Crystal record: ZrPb2O (Cmmm)

This crystal was modelled from ZrSn2O (Cmmm; itself made from ZrTi2O by substitution) by replacing Sn by Pb.

How was it computed?
Structure relaxed by PBEsol in the program VASP. Also run on that structure: LAK (VASP).

Computing times, on virtual CPUs of a shared server
Method | k-points | One run
PBEsol (VASP) | 8×8×5 | 3.4 min on 2 CPUs
LAK (VASP) | 8×8×5 | 6.6 min on 4 CPUs
One run is the wall time to compute the 8-atom cell from scratch, at fixed geometry with those k-points, plus any analysis of its bands, orbitals and charges, which differs between methods.

The cell's proportions changed by 63% as it relaxed. A machine-learned potential finds that this structure, once disturbed, distorts and gains at least 501 meV per atom. The density of states is a broadened average over interpolated bands, and can be 20% or more from the value at the Fermi level itself.

Where are the atoms?
The crystal is orthorhombic (Cmmm). Its primitive cell in extended XYZ format, in Å:
8
Lattice="2.9599 -3.036 0 2.9599 3.036 0 0 0 10.7462" pbc="T T T"
O 1.48 -1.518 0
O 1.48 1.518 0
Zr 0 0 0
Zr 0 0 5.373
Pb 2.96 -1.435 2.89
Pb 2.96 -1.435 7.856
Pb 2.96 1.435 7.856
Pb 2.96 1.435 2.89

What does the calculation predict?
Method | Formation energy (eV/atom) | Volume per atom (Å³) | Density of states at E_F (states/eV per atom)
PBEsol | −0.511 | 24.14 | 0.62
LAK | n/a | n/a | 0.55

It has no band gap in PBEsol, and the states at the Fermi level are mainly Zr d and Pb p. The machine-learned potential SevenNet-l3i5 has no result, as it relaxes the parent to another structure.